Computed properties of WMoHf2S8 (P3m1)

WMoHf2S8 was modelled from WMoRe2S8 (P3m1; itself made from MoS2 by substitution) by replacing Re by Hf.

PBE+D3(BJ): plane-wave DFT (VASP), gave the structure

Computing times, on virtual CPUs of a shared server
Method | k-points | One run
PBE+D3(BJ) (VASP) | 11×11×1 | not given
MS2 (GPAW) | 11×11×1 | 5.1 min on 8 CPUs
One run is the wall time to compute the 12-atom cell from scratch, at fixed geometry with those k-points, plus any analysis of its bands, orbitals and charges, which differs between methods.

The density of states is a broadened average over interpolated bands, and can be 20% or more from the value at the Fermi level itself. The formation energy's elemental references include the S8 molecule.

The crystal is trigonal (P3m1). Its primitive cell in POSCAR format:
WMoHf2S8
1.0
3.3216 0 0
-1.6608 2.8766 0
0 0 24.1593
S Mo W Hf
8 1 1 2
Direct
0 0 0.3099
0.6667 0.3333 0.1894
0 0 0.4355
0.6667 0.3333 0.0644
0 0 0.8108
0.6667 0.3333 0.6895
0 0 0.9444
0.6667 0.3333 0.556
0 0 0.127
0.6667 0.3333 0.3727
0 0 0.623
0.6667 0.3333 0.8775

Method | Formation energy (eV/atom) | Volume per atom (Å³) | Density of states within 0.4 eV of E_F (states/eV per atom)
PBE+D3(BJ) | −1.150 | 19.24 | 0.13

It has no band gap in PBE+D3(BJ).